Relaxed structures: InGaSb2

In InGaSb2, every Sb atom was replaced by N or As. Each began in the structure of InGaSb2, and the atoms and the lattice relaxed within its symmetry.

InGaAs2 (P3m1), relaxed in PBE (VASP):
{"group": "P3m1", "cell": {"a": 4.212, "c": 6.954}, "sites": [["As", "1a", 0, 0, 0.8595], ["As", "1c", "2/3", "1/3", 0.3878], ["Ga", "1a", 0, 0, 0.5004], ["In", "1c", "2/3", "1/3", 0.0022]]}

InGaAs2 (P3m1), held on the lattice of InGaSb2, relaxed in PBE (VASP):
{"group": "P3m1", "cell": {"a": 4.533, "c": 7.477}, "sites": [["As", "1a", 0, 0, 0.8627], ["As", "1c", "2/3", "1/3", 0.3862], ["Ga", "1a", 0, 0, 0.5033], ["In", "1c", "2/3", "1/3", 0.9976]]}
